Relaxed structures: TaZnAl2

In TaZnAl2, every Al atom was replaced by Ga, In or Tl. Each began in the structure of TaZnAl2, and the atoms and the lattice relaxed within its symmetry.

TaZnAl2 (P4/mmm), relaxed in BEEF-vdW (VASP):
{"group": "P4/mmm", "cell": {"a": 4.009, "c": 3.899}, "sites": [["Al", "2e", 0, 0.5, 0.5], ["Ta", "1a", 0, 0, 0], ["Zn", "1c", 0.5, 0.5, 0]]}

TaZnGa2 (P4/mmm), relaxed in PBEsol (GPAW):
{"group": "P4/mmm", "cell": {"a": 3.974, "c": 3.854}, "sites": [["Ga", "2e", 0, 0.5, 0.5], ["Ta", "1a", 0, 0, 0], ["Zn", "1c", 0.5, 0.5, 0]]}

TaZnGa2 (P4/mmm), relaxed in BEEF-vdW (VASP):
{"group": "P4/mmm", "cell": {"a": 4.044, "c": 3.891}, "sites": [["Ga", "2e", 0, 0.5, 0.5], ["Ta", "1a", 0, 0, 0], ["Zn", "1c", 0.5, 0.5, 0]]}

TaZnIn2 (P4/mmm), relaxed in PBEsol (GPAW):
{"group": "P4/mmm", "cell": {"a": 4.163, "c": 4.225}, "sites": [["In", "2e", 0, 0.5, 0.5], ["Ta", "1a", 0, 0, 0], ["Zn", "1c", 0.5, 0.5, 0]]}

TaZnIn2 (P4/mmm), relaxed in BEEF-vdW (VASP):
{"group": "P4/mmm", "cell": {"a": 4.278, "c": 4.278}, "sites": [["In", "2e", 0, 0.5, 0.5], ["Ta", "1a", 0, 0, 0], ["Zn", "1c", 0.5, 0.5, 0]]}

TaZnTl2 (P4/mmm), unstable to distortion according to a learned potential, relaxed in PBEsol (GPAW):
{"group": "P4/mmm", "cell": {"a": 4.414, "c": 4.011}, "sites": [["Ta", "1a", 0, 0, 0], ["Tl", "2e", 0, 0.5, 0.5], ["Zn", "1c", 0.5, 0.5, 0]]}

TaZnTl2 (P4/mmm), unstable to distortion according to a learned potential, relaxed in BEEF-vdW (VASP):
{"group": "P4/mmm", "cell": {"a": 4.536, "c": 4.139}, "sites": [["Ta", "1a", 0, 0, 0], ["Tl", "2e", 0, 0.5, 0.5], ["Zn", "1c", 0.5, 0.5, 0]]}

TaZnGa2 (P4/mmm), held on the lattice of TaZnAl2, relaxed in r2SCAN (our DFT code):
{"group": "P4/mmm", "cell": {"a": 3.972, "c": 3.862}, "sites": [["Ga", "2e", 0, 0.5, 0.5], ["Ta", "1a", 0, 0, 0], ["Zn", "1c", 0.5, 0.5, 0]]}

TaZnGa2 (P4/mmm), held on the lattice of TaZnAl2, relaxed in PBEsol (GPAW):
{"group": "P4/mmm", "cell": {"a": 3.965, "c": 3.862}, "sites": [["Ga", "2e", 0, 0.5, 0.5], ["Ta", "1a", 0, 0, 0], ["Zn", "1c", 0.5, 0.5, 0]]}

TaZnGa2 (P4/mmm), held on the lattice of TaZnAl2, relaxed in BEEF-vdW (VASP):
{"group": "P4/mmm", "cell": {"a": 4.009, "c": 3.899}, "sites": [["Ga", "2e", 0, 0.5, 0.5], ["Ta", "1a", 0, 0, 0], ["Zn", "1c", 0.5, 0.5, 0]]}
